Tetragonal LaCo8Si5 from first principles

The starting structure is Materials Project mp-1211348.

Method
VASP relaxed the atoms and the lattice in PBE, with PBE PAW potentials (Si, Co, La), a 520 eV cutoff, Gaussian smearing of 0.1 eV and 5×5×5 k-points along the computed cell's own vectors. The spins are collinear and spin–orbit coupling is left out, so no moment has an orbital part. An atom's moment is the part within a sphere round it, so the atoms' moments needn't add up to the cell's. In a test, such moments on V to Ni lay typically 0.2 to 0.4 μB from measured ordered moments. In a test, a search of spin orders like the one below ended with antiparallel spins for three in four known antiferromagnets, and with parallel ones for seven in eight ferromagnets.

Computing times, on virtual CPUs of a shared Intel Xeon server
Method | k-points | Work | Runs | Total CPU time
PBE (VASP) | 5×5×5 | 1 cell of 28 atoms, relaxed | 4 | 9.2 h
A total includes any relaxation, mostly from another method's geometry, and further runs for band edges, spin states, other properties or references, whose cells and meshes can differ.

The PBE formation energy is against the pure elements, each relaxed by the same method, and has no fitted corrections. In a test on known compounds, such values lay typically 0.05 eV per atom from measured enthalpies, and over 0.18 in one case of ten. It doesn't show whether the crystal is stable against other compounds.

Results
Net spin moment of the 28-atom cell: PBE gives 4.72 μB
Formation energy: PBE gives −0.511 eV/atom
Volume: PBE gives 12.46 Å³ per atom

In PBE the state given has parallel spins, and no gap or one of under 0.1 eV. Its spins started with sizes of 2.5 μB on Co. The crystal was first relaxed from a start with parallel spins, and two other patterns of signs were then tried at that geometry. The first state is the one given. The nearest other had no atom with a moment of 0.1 μB or more, with a net moment of 0.00 μB for this cell, and lay 2 meV per atom of Co above it. So small a difference leaves the true order open. The relaxation kept the symmetry of the atoms and their starting spins. Any distortions of under 0.02 Å were then averaged out.

Structure
The crystal is tetragonal, I4/mcm (No. 140), with a = 7.782 Å, c = 11.522 Å. These and the sites are of the conventional cell, and the computed one has 28 atoms.

Element | Site | Position | Spin moment in PBE (μB)
Si | 16l | 0.3168, 0.1832, 0.1245 | −0.01
Si | 4d | 0, 1/2, 0 | 0.00
Co | 16l | 0.1166, 0.3834, 0.1790 | 0.06
Co | 16k | 0.0574, 0.2110, 0 | 0.56
La | 4a | 0, 0, 1/4 | −0.01